Tetragonal Ti2Co4AlIr from first principles

Ti2Co4AlIr was modelled from TiCo2Pt (P4/mmm) by making a 1 + 1 superlattice of Pt and Ir (001) planes, then replacing Pt by Al.

How was it computed?
The geometry is from r2SCAN (VASP, 450 eV cutoff) under symmetry constraints. Values from PBEsol (GPAW) and the machine-learned potential MACE-MPA-0 follow a separate relaxation.

Computing times, on virtual CPUs of a shared Intel Xeon server
Method | k-points | One run
r2SCAN (VASP) | 10×10×5 | not given
r2SCAN (GPAW) | 10×10×5 | 2.5 min on 8 CPUs
PBEsol (GPAW) | 10×10×5 | 63 s on 6 CPUs
r2SCAN-L (VASP) | 10×10×5 | not given
MACE-MPA-0 | n/a | under 1 s on 1 CPU
One run is the wall time to compute the 8-atom cell from scratch, at fixed geometry with those k-points, plus any analysis of its bands, orbitals and charges, which differs between methods.

The properties listed below are for a state with no moment on Co. The density of states is a broadened average over interpolated bands, and can be 20% or more from the value at the Fermi level itself.

Where are the atoms?
The crystal is tetragonal (P4/mmm). Its primitive cell in JSON:
{"lattice_angstrom": [[3.7878, 0.0, 0.0], [0.0, 3.7878, 0.0], [0.0, 0.0, 6.7561]], "species": ["Ti", "Ti", "Co", "Co", "Co", "Co", "Ir", "Al"], "fractional": [[0.0, 0.0, 0.0], [0.0, 0.0, 0.5], [0.0, 0.5, 0.2647], [0.0, 0.5, 0.7353], [0.5, 0.0, 0.2647], [0.5, 0.0, 0.7353], [0.5, 0.5, 0.0], [0.5, 0.5, 0.5]]}

What is known of its stability?
At 0 K, MACE-MPA-0 finds no imaginary vibration in a supercell of 64 atoms.

What does the calculation predict?
Method | Formation energy (eV/atom) | Volume per atom (Å³) | Bulk modulus (GPa) | Density of states at E_F (states/eV per atom)
r2SCAN | −0.412 | 12.12 | n/a | 0.56
PBEsol | −0.504 | 12.01 | n/a | 0.74
MACE-MPA-0 | −0.459 | 12.50 | 211 | n/a

It has no band gap in r2SCAN, and the states at the Fermi level are mainly Co d.